Relaxed structures: GaAs

A uniaxial stress strained GaAs along [110]. Positive strain is tensile. The atoms and the rest of the lattice relaxed, so that the only stress is the imposed one.

GaAs (F-43m), -2.4% uniaxial strain along [110], relaxed in PBEsol (GPAW):
{"group": "Imm2", "cell": {"a": 3.927, "b": 4.027, "c": 5.751}, "sites": [["As", "2b", 0, 0.5, 0.2482], ["Ga", "2a", 0, 0, 0.0018]]}

GaAs (F-43m), -2.4% uniaxial strain along [110], relaxed in LDA (VASP):
{"group": "Imm2", "cell": {"a": 3.873, "b": 3.97, "c": 5.67}, "sites": [["As", "2b", 0, 0.5, 0.7518], ["Ga", "2a", 0, 0, 0.9982]]}

GaAs (F-43m), -2.4% uniaxial strain along [110], relaxed in r2SCAN (VASP):
{"group": "Imm2", "cell": {"a": 3.911, "b": 4.011, "c": 5.726}, "sites": [["As", "2b", 0, 0.5, 0.7517], ["Ga", "2a", 0, 0, 0.9983]]}

GaAs (F-43m), -1.2% uniaxial strain along [110], relaxed in PBEsol (GPAW):
{"group": "Imm2", "cell": {"a": 3.975, "b": 4.025, "c": 5.721}, "sites": [["As", "2b", 0, 0.5, 0.7509], ["Ga", "2a", 0, 0, 0.9991]]}

GaAs (F-43m), -1.2% uniaxial strain along [110], relaxed in LDA (VASP):
{"group": "Imm2", "cell": {"a": 3.92, "b": 3.969, "c": 5.641}, "sites": [["As", "2b", 0, 0.5, 0.7509], ["Ga", "2a", 0, 0, 0.9991]]}

GaAs (F-43m), -1.2% uniaxial strain along [110], relaxed in r2SCAN (VASP):
{"group": "Imm2", "cell": {"a": 3.96, "b": 4.009, "c": 5.697}, "sites": [["As", "2b", 0, 0.5, 0.2491], ["Ga", "2a", 0, 0, 0.0009]]}

GaAs (F-43m), +1.2% uniaxial strain along [110], relaxed in PBEsol (GPAW):
{"group": "Imm2", "cell": {"a": 4.022, "b": 4.072, "c": 5.659}, "sites": [["As", "2b", 0, 0.5, 0.7509], ["Ga", "2a", 0, 0, 0.9991]]}

GaAs (F-43m), +1.2% uniaxial strain along [110], relaxed in LDA (VASP):
{"group": "Imm2", "cell": {"a": 3.967, "b": 4.016, "c": 5.581}, "sites": [["As", "2b", 0, 0.5, 0.2491], ["Ga", "2a", 0, 0, 0.0009]]}

GaAs (F-43m), +1.2% uniaxial strain along [110], relaxed in r2SCAN (VASP):
{"group": "Imm2", "cell": {"a": 4.007, "b": 4.056, "c": 5.639}, "sites": [["As", "2b", 0, 0.5, 0.7508], ["Ga", "2a", 0, 0, 0.9992]]}

GaAs (F-43m), +2.4% uniaxial strain along [110], relaxed in PBEsol (GPAW):
{"group": "Imm2", "cell": {"a": 4.021, "b": 4.12, "c": 5.627}, "sites": [["As", "2b", 0, 0.5, 0.7517], ["Ga", "2a", 0, 0, 0.9983]]}

GaAs (F-43m), +2.4% uniaxial strain along [110], relaxed in LDA (VASP):
{"group": "Imm2", "cell": {"a": 3.966, "b": 4.063, "c": 5.55}, "sites": [["As", "2b", 0, 0.5, 0.2483], ["Ga", "2a", 0, 0, 0.0017]]}

GaAs (F-43m), +2.4% uniaxial strain along [110], relaxed in r2SCAN (VASP):
{"group": "Imm2", "cell": {"a": 4.006, "b": 4.104, "c": 5.61}, "sites": [["As", "2b", 0, 0.5, 0.7516], ["Ga", "2a", 0, 0, 0.9984]]}

GaAs (F-43m), +2.4% uniaxial strain along [110], other dimensions held, relaxed in PBEsol (GPAW):
{"group": "Imm2", "cell": {"a": 4.023, "b": 4.12, "c": 5.69}, "sites": [["As", "2b", 0, 0.5, 0.7516], ["Ga", "2a", 0, 0, 0.9984]]}

GaAs (F-43m), +2.4% uniaxial strain along [110], other dimensions held, relaxed in LDA (VASP):
{"group": "Imm2", "cell": {"a": 3.968, "b": 4.063, "c": 5.612}, "sites": [["As", "2b", 0, 0.5, 0.7516], ["Ga", "2a", 0, 0, 0.9984]]}

GaAs (F-43m), +2.4% uniaxial strain along [110], other dimensions held, relaxed in r2SCAN (VASP):
{"group": "Imm2", "cell": {"a": 4.008, "b": 4.104, "c": 5.668}, "sites": [["As", "2b", 0, 0.5, 0.7515], ["Ga", "2a", 0, 0, 0.9985]]}
